Relaxed structures: ScAuAl

In ScAuAl, a fraction x of the Au atoms was replaced by Ag. Every composition used one cell of 18 atoms with 6 of these sites, and the atoms and the lattice relaxed.

ScAuAl (P-62c), relaxed in r2SCAN:
{"group": "P-62c", "cell": {"a": 7.131, "c": 7.536}, "sites": [["Al", "6g", 0, 0.7448, 0], ["Au", "2b", 0, 0, 0.25], ["Au", "4f", "1/3", "2/3", 0.5071], ["Sc", "6h", 0.0052, 0.4093, 0.25]]}

ScAuAl (P-62c), relaxed in PBEsol:
{"group": "P-62c", "cell": {"a": 7.115, "c": 7.436}, "sites": [["Al", "6g", 0, 0.7422, 0], ["Au", "2b", 0, 0, 0.25], ["Au", "4f", "1/3", "2/3", 0.5115], ["Sc", "6h", 0.0085, 0.4097, 0.25]]}

ScAuAl (P-62c), relaxed in r2SCAN+D3(BJ)-ATM:
{"group": "P-62c", "cell": {"a": 7.109, "c": 7.504}, "sites": [["Al", "6g", 0, 0.7447, 0], ["Au", "2b", 0, 0, 0.25], ["Au", "4f", "1/3", "2/3", 0.5084], ["Sc", "6h", 0.0063, 0.4099, 0.25]]}

ScAuAl (P-62c), relaxed in HSE06:
{"group": "P-62c", "cell": {"a": 7.158, "c": 7.498}, "sites": [["Al", "6g", 0, 0.7439, 0], ["Au", "2b", 0, 0, 0.25], ["Au", "4f", "1/3", "2/3", 0.5122], ["Sc", "6h", 0.0088, 0.4103, 0.25]]}

ScAuAl (P-62c), relaxed in HISS:
{"group": "P-62c", "cell": {"a": 7.148, "c": 7.487}, "sites": [["Al", "6g", 0, 0.7443, 0], ["Au", "2b", 0, 0, 0.25], ["Au", "4f", "1/3", "2/3", 0.5162], ["Sc", "6h", 0.0115, 0.412, 0.25]]}

Sc3AgAu2Al3 (P31c), relaxed in PBEsol:
{"group": "P31c", "cell": {"a": 7.31, "c": 7.038}, "sites": [["Ag", "2b", "1/3", "2/3", 0.5267], ["Al", "6c", 0.0014, 0.7335, 0.9988], ["Au", "2a", 0, 0, 0.2489], ["Au", "2b", "1/3", "2/3", 0.9775], ["Sc", "6c", 0.0155, 0.4052, 0.2502]]}

Sc3AgAu2Al3 (P31c), relaxed in r2SCAN+D3(BJ)-ATM:
{"group": "P31c", "cell": {"a": 7.314, "c": 7.088}, "sites": [["Ag", "2b", "1/3", "2/3", 0.5248], ["Al", "6c", 0.0019, 0.7357, 0.9988], ["Au", "2a", 0, 0, 0.2489], ["Au", "2b", "1/3", "2/3", 0.9793], ["Sc", "6c", 0.0144, 0.4056, 0.2502]]}

Sc3AgAu2Al3 (P31c), relaxed in HSE06:
{"group": "P31c", "cell": {"a": 7.372, "c": 7.073}, "sites": [["Ag", "2b", "1/3", "2/3", 0.5277], ["Al", "6c", 0.0023, 0.7345, 0.9985], ["Au", "2a", 0, 0, 0.2487], ["Au", "2b", "1/3", "2/3", 0.977], ["Sc", "6c", 0.0151, 0.4044, 0.2504]]}

Sc3AgAu2Al3 (P31c), relaxed in HISS:
{"group": "P31c", "cell": {"a": 7.367, "c": 7.056}, "sites": [["Ag", "2b", "1/3", "2/3", 0.5282], ["Al", "6c", 0.0026, 0.7348, 0.9984], ["Au", "2a", 0, 0, 0.2485], ["Au", "2b", "1/3", "2/3", 0.9768], ["Sc", "6c", 0.0153, 0.4043, 0.2504]]}

Sc2AgAuAl2 (P3), relaxed in PBEsol:
{"group": "P3", "cell": {"a": 7.33, "c": 7.004}, "sites": [["Ag", "1a", 0, 0, 0.2514], ["Ag", "1b", "1/3", "2/3", 0.9679], ["Ag", "1c", "2/3", "1/3", 0.4744], ["Al", "3d", 0.0025, 0.7325, 0.5022], ["Al", "3d", 0.2686, 0.2684, 0.0004], ["Au", "1a", 0, 0, 0.751], ["Au", "1b", "1/3", "2/3", 0.5274], ["Au", "1c", "2/3", "1/3", 0.0211], ["Sc", "3d", 0.0174, 0.4097, 0.2497], ["Sc", "3d", 0.4034, 0.0165, 0.7499]]}

Sc2AgAuAl2 (P3), relaxed in r2SCAN+D3(BJ)-ATM:
{"group": "P3", "cell": {"a": 7.341, "c": 7.044}, "sites": [["Ag", "1a", 0, 0, 0.2513], ["Ag", "1b", "1/3", "2/3", 0.9696], ["Ag", "1c", "2/3", "1/3", 0.4766], ["Al", "3d", 0.003, 0.7342, 0.5024], ["Al", "3d", 0.2675, 0.2668, 0.0002], ["Au", "1a", 0, 0, 0.7512], ["Au", "1b", "1/3", "2/3", 0.5258], ["Au", "1c", "2/3", "1/3", 0.019], ["Sc", "3d", 0.0161, 0.4099, 0.2497], ["Sc", "3d", 0.4033, 0.0153, 0.7499]]}

Sc2AgAuAl2 (P3), relaxed in HSE06:
{"group": "P3", "cell": {"a": 7.395, "c": 7.048}, "sites": [["Ag", "1a", 0, 0, 0.2516], ["Ag", "1b", "1/3", "2/3", 0.9676], ["Ag", "1c", "2/3", "1/3", 0.4752], ["Al", "3d", 0.0036, 0.7333, 0.5033], ["Al", "3d", 0.2689, 0.2679, 0.9998], ["Au", "1a", 0, 0, 0.7513], ["Au", "1b", "1/3", "2/3", 0.5273], ["Au", "1c", "2/3", "1/3", 0.02], ["Sc", "3d", 0.0165, 0.4095, 0.2495], ["Sc", "3d", 0.4015, 0.0153, 0.7497]]}

Sc2AgAuAl2 (P3), relaxed in HISS:
{"group": "P3", "cell": {"a": 7.389, "c": 7.033}, "sites": [["Ag", "1a", 0, 0, 0.2515], ["Ag", "1b", "1/3", "2/3", 0.9668], ["Ag", "1c", "2/3", "1/3", 0.4745], ["Al", "3d", 0.0039, 0.7336, 0.5037], ["Al", "3d", 0.2691, 0.2678, 0.9997], ["Au", "1a", 0, 0, 0.7517], ["Au", "1b", "1/3", "2/3", 0.5277], ["Au", "1c", "2/3", "1/3", 0.0204], ["Sc", "3d", 0.0169, 0.41, 0.2495], ["Sc", "3d", 0.4015, 0.0157, 0.7496]]}

Sc6Ag5AuAl6 (P3), relaxed in PBEsol:
{"group": "P3", "cell": {"a": 7.375, "c": 6.947}, "sites": [["Ag", "1a", 0, 0, 0.0305], ["Ag", "1b", "1/3", "2/3", 0.2639], ["Ag", "1b", "1/3", "2/3", 0.7348], ["Ag", "1c", "2/3", "1/3", 0.5268], ["Ag", "1c", "2/3", "1/3", 0.9719], ["Al", "3d", 0.0552, 0.6666, 0.4991], ["Al", "3d", 0.0708, 0.6653, 0.9995], ["Au", "1a", 0, 0, 0.4754], ["Sc", "3d", 0.3143, 0.0543, 0.7507], ["Sc", "3d", 0.3483, 0.0705, 0.2495]]}

Sc6Ag5AuAl6 (P3), relaxed in r2SCAN+D3(BJ)-ATM:
{"group": "P3", "cell": {"a": 7.395, "c": 6.972}, "sites": [["Ag", "1a", 0, 0, 0.028], ["Ag", "1b", "1/3", "2/3", 0.2702], ["Ag", "1b", "1/3", "2/3", 0.7286], ["Ag", "1c", "2/3", "1/3", 0.5236], ["Ag", "1c", "2/3", "1/3", 0.9743], ["Al", "3d", 0.0527, 0.6671, 0.4991], ["Al", "3d", 0.0759, 0.6654, 0.9995], ["Au", "1a", 0, 0, 0.4783], ["Sc", "3d", 0.3163, 0.055, 0.7514], ["Sc", "3d", 0.3467, 0.0694, 0.2489]]}

Sc6Ag5AuAl6 (P3), relaxed in HSE06:
{"group": "P3", "cell": {"a": 7.446, "c": 7.0}, "sites": [["Ag", "1a", 0, 0, 0.0307], ["Ag", "1b", "1/3", "2/3", 0.2678], ["Ag", "1b", "1/3", "2/3", 0.7307], ["Ag", "1c", "2/3", "1/3", 0.5251], ["Ag", "1c", "2/3", "1/3", 0.9727], ["Al", "3d", 0.0533, 0.6675, 0.4989], ["Al", "3d", 0.0731, 0.6653, 0.9995], ["Au", "1a", 0, 0, 0.4764], ["Sc", "3d", 0.3151, 0.0538, 0.7509], ["Sc", "3d", 0.3468, 0.0685, 0.2496]]}

Sc6Ag5AuAl6 (P3), relaxed in HISS:
{"group": "P3", "cell": {"a": 7.447, "c": 6.98}, "sites": [["Ag", "1a", 0, 0, 0.031], ["Ag", "1b", "1/3", "2/3", 0.2704], ["Ag", "1b", "1/3", "2/3", 0.728], ["Ag", "1c", "2/3", "1/3", 0.5246], ["Ag", "1c", "2/3", "1/3", 0.9728], ["Al", "3d", 0.052, 0.6679, 0.4987], ["Al", "3d", 0.0744, 0.6653, 0.9995], ["Au", "1a", 0, 0, 0.4767], ["Sc", "3d", 0.3153, 0.0536, 0.7511], ["Sc", "3d", 0.3466, 0.0678, 0.2495]]}

ScAgAl (P-62c), relaxed in PBEsol:
{"group": "P-62c", "cell": {"a": 7.395, "c": 6.93}, "sites": [["Ag", "2b", 0, 0, 0.25], ["Ag", "4f", "1/3", "2/3", 0.5273], ["Al", "6g", 0, 0.7295, 0], ["Sc", "6h", 0.0163, 0.4041, 0.25]]}

ScAgAl (P-62c), relaxed in r2SCAN+D3(BJ)-ATM:
{"group": "P-62c", "cell": {"a": 7.412, "c": 6.963}, "sites": [["Ag", "2b", 0, 0, 0.25], ["Ag", "4f", "1/3", "2/3", 0.5251], ["Al", "6g", 0, 0.7305, 0], ["Sc", "6h", 0.0147, 0.4037, 0.25]]}

ScAgAl (P-62c), relaxed in HSE06:
{"group": "P-62c", "cell": {"a": 7.464, "c": 7.0}, "sites": [["Ag", "2b", 0, 0, 0.25], ["Ag", "4f", "1/3", "2/3", 0.5273], ["Al", "6g", 0, 0.7296, 0], ["Sc", "6h", 0.0155, 0.4033, 0.25]]}

ScAgAl (P-62c), relaxed in HISS:
{"group": "P-62c", "cell": {"a": 7.464, "c": 6.987}, "sites": [["Ag", "2b", 0, 0, 0.25], ["Ag", "4f", "1/3", "2/3", 0.5273], ["Al", "6g", 0, 0.7295, 0], ["Sc", "6h", 0.0154, 0.403, 0.25]]}
